Relaxed structures: GeBi2Se4

One point defect at a time was put into GeBi2Se4: Bi vacancy (site 2 of 2); Ge interstitial. The perfect cell has 28 atoms. Its lattice was held, and the atoms relaxed.

A neutral Bi vacancy (site 2 of 2) in GeBi2Se4 (R3m), 28-atom cell, relaxed in r2SCAN+rVV10 (VASP):
{"group": "R3m", "cell": {"a": 8.143, "c": 39.944}, "sites": [["Bi", "3a", 0, 0, 0.4199], ["Bi", "9b", 0.0007, 0.5004, 0.997], ["Bi", "9b", 0.167, 0.3341, 0.7613], ["Ge", "3a", 0, 0, 0.5801], ["Ge", "9b", 0.0058, 0.5029, 0.5712], ["Se", "3a", 0, 0, 0.1353], ["Se", "3a", 0, 0, 0.2889], ["Se", "3a", 0, 0, 0.7112], ["Se", "3a", 0, 0, 0.8724], ["Se", "9b", 0.0038, 0.5019, 0.1322], ["Se", "9b", 0.0066, 0.5033, 0.7088], ["Se", "9b", 0.0244, 0.5122, 0.2853], ["Se", "9b", 0.1759, 0.3518, 0.2092]]}

A neutral Bi vacancy (site 2 of 2) in GeBi2Se4 (R3m), 28-atom cell, relaxed in rev-vdW-DF2 (VASP):
{"group": "R3m", "cell": {"a": 8.206, "c": 39.273}, "sites": [["Bi", "3a", 0, 0, 0.4217], ["Bi", "9b", 0, 0.5, 0.9969], ["Bi", "9b", 0.1673, 0.3345, 0.7631], ["Ge", "3a", 0, 0, 0.5781], ["Ge", "9b", 0.0044, 0.5022, 0.5693], ["Se", "3a", 0, 0, 0.1384], ["Se", "3a", 0, 0, 0.2877], ["Se", "3a", 0, 0, 0.7121], ["Se", "3a", 0, 0, 0.8692], ["Se", "9b", 0.005, 0.5025, 0.1352], ["Se", "9b", 0.0078, 0.5039, 0.7099], ["Se", "9b", 0.0204, 0.5102, 0.2851], ["Se", "9b", 0.1721, 0.3443, 0.2059]]}

A neutral Ge interstitial in GeBi2Se4 (R3m), 28-atom cell, relaxed in r2SCAN+rVV10 (VASP):
{"group": "R3m", "cell": {"a": 8.143, "c": 39.944}, "sites": [["Bi", "3a", 0, 0, 0.4221], ["Bi", "3a", 0, 0, 0.9959], ["Bi", "9b", 0.0002, 0.5001, 0.9957], ["Bi", "9b", 0.1693, 0.3385, 0.76], ["Ge", "3a", 0, 0, 0.5065], ["Ge", "3a", 0, 0, 0.5793], ["Ge", "9b", 0.017, 0.5085, 0.5709], ["Se", "3a", 0, 0, 0.1345], ["Se", "3a", 0, 0, 0.2884], ["Se", "3a", 0, 0, 0.7105], ["Se", "3a", 0, 0, 0.8712], ["Se", "9b", 0.0004, 0.5002, 0.7095], ["Se", "9b", 0.0012, 0.5006, 0.131], ["Se", "9b", 0.1702, 0.3404, 0.621], ["Se", "9b", 0.1735, 0.347, 0.2093]]}

A neutral Ge interstitial in GeBi2Se4 (R3m), 28-atom cell, relaxed in rev-vdW-DF2 (VASP):
{"group": "R3m", "cell": {"a": 8.206, "c": 39.273}, "sites": [["Bi", "3a", 0, 0, 0.4232], ["Bi", "3a", 0, 0, 0.9964], ["Bi", "9b", 0.0006, 0.5003, 0.9955], ["Bi", "9b", 0.1698, 0.3397, 0.7606], ["Ge", "3a", 0, 0, 0.5063], ["Ge", "3a", 0, 0, 0.5794], ["Ge", "9b", 0.0167, 0.5084, 0.5703], ["Se", "3a", 0, 0, 0.1364], ["Se", "3a", 0, 0, 0.287], ["Se", "3a", 0, 0, 0.7106], ["Se", "3a", 0, 0, 0.8692], ["Se", "9b", 0.1668, 0.3336, 0.0431], ["Se", "9b", 0.168, 0.336, 0.4657], ["Se", "9b", 0.1704, 0.3407, 0.6204], ["Se", "9b", 0.1708, 0.3415, 0.2082]]}
